Relaxed structures: MgTl2C2

In MgTl2C2, every Mg atom was replaced by Ca, Hg or Pb. Each began in the structure of MgTl2C2, and the atoms and the lattice relaxed within its symmetry.

MgTl2C2 (P-3m1), unstable to distortion according to a learned potential, relaxed in rev-vdW-DF2 (VASP):
{"group": "P-3m1", "cell": {"a": 3.673, "c": 7.264}, "sites": [["C", "2d", "1/3", "2/3", 0.1692], ["Mg", "1a", 0, 0, 0], ["Tl", "2d", "1/3", "2/3", 0.6819]]}
